Computed properties of PdNiGeSi (Pm)

The starting structure is that of NiGe (Pnma), with 1/2 of the Ge replaced by Si and 1/2 of the Ni replaced by Pd in one ordered arrangement.

PBEsol: plane-wave DFT (GPAW), gave the structure
SevenNet-0: machine-learned potential, relaxed for itself

Computing times, on virtual CPUs of a shared server
Method | k-points | One run
PBEsol (GPAW) | 7×11×7 | 5.5 min on 8 CPUs
r2SCAN (VASP) | 7×11×7 | not given
SevenNet-0 | n/a | under 1 s on 1 CPU
One run is the wall time to compute the 8-atom cell from scratch, at fixed geometry with those k-points, plus any analysis of its bands, orbitals and charges, which differs between methods.

The density of states is a broadened average over interpolated bands, and can be 20% or more from the value at the Fermi level itself. The properties listed below are for a state with no moment on Ni.

The crystal is monoclinic (Pm). Its primitive cell in POSCAR format:
PdNiGeSi
1.0
5.4659 0 -0.0193
0 3.4207 0
-0.0207 0 5.9284
Si Ni Ge Pd
2 2 2 2
Direct
0.3198 0.5 0.9374
0.1862 0 0.3982
0.4775 0.5 0.3064
0.0067 0.5 0.1937
0.6844 0 0.1024
0.8198 0.5 0.558
0.4954 0 0.6848
0.0103 0 0.819

At 0 K, SevenNet-0 finds no imaginary vibration in a supercell of 16 atoms.

Property | Method and value
Formation energy (eV/atom) | PBEsol gives −0.508, SevenNet-0 gives −0.468
Volume per atom (Å³) | PBEsol gives 13.86, SevenNet-0 gives 14.31
Bulk modulus (GPa) | SevenNet-0 gives 149
Density of states at E_F (states/eV per atom) | PBEsol gives 0.30

It has no band gap in PBEsol.